Relaxed structures: RbCuTe

In strained RbCuTe, one Cu atom in 8 was replaced by Co or Zn. All runs used one cell of 24 atoms, in which the atoms and the lattice normal to the strained plane relaxed.

RbCuTe (P4/nmm), under +1% of biaxial strain in the (001) plane, relaxed in PBE (VASP):
{"group": "P4/nmm", "origin": 2, "cell": {"a": 4.769, "c": 8.068}, "sites": [["Cu", "2b", 0.25, 0.75, 0.5], ["Rb", "2c", 0.25, 0.25, 0.1712], ["Te", "2c", 0.25, 0.25, 0.6732]]}

Co substituting for Cu in RbCuTe (P4/nmm), under +1% of biaxial strain in the (001) plane, 1 in 8, spin-polarized, relaxed in PBE (VASP):
{"group": "I-4m2", "cell": {"a": 9.538, "c": 16.127}, "sites": [["Co", "2a", 0, 0, 0], ["Cu", "2b", 0, 0, 0.5], ["Cu", "4f", 0, 0.5, 0.5003], ["Cu", "8g", 0.2497, 0.2497, 0.5], ["Rb", "8i", 0, 0.2503, 0.1652], ["Rb", "8i", 0, 0.251, 0.6636], ["Te", "8i", 0, 0.2475, 0.9161], ["Te", "8i", 0, 0.2496, 0.4132]]}

Zn substituting for Cu in RbCuTe (P4/nmm), under +1% of biaxial strain in the (001) plane, 1 in 8, relaxed in PBE (VASP):
{"group": "I-4m2", "cell": {"a": 9.538, "c": 16.17}, "sites": [["Cu", "2b", 0, 0, 0.5], ["Cu", "4f", 0, 0.5, 0.0006], ["Cu", "8g", 0.2412, 0.2412, 0.5], ["Rb", "8i", 0, 0.2493, 0.6657], ["Rb", "8i", 0, 0.2497, 0.1626], ["Te", "8i", 0, 0.2491, 0.4112], ["Te", "8i", 0, 0.2566, 0.9156], ["Zn", "2a", 0, 0, 0]]}
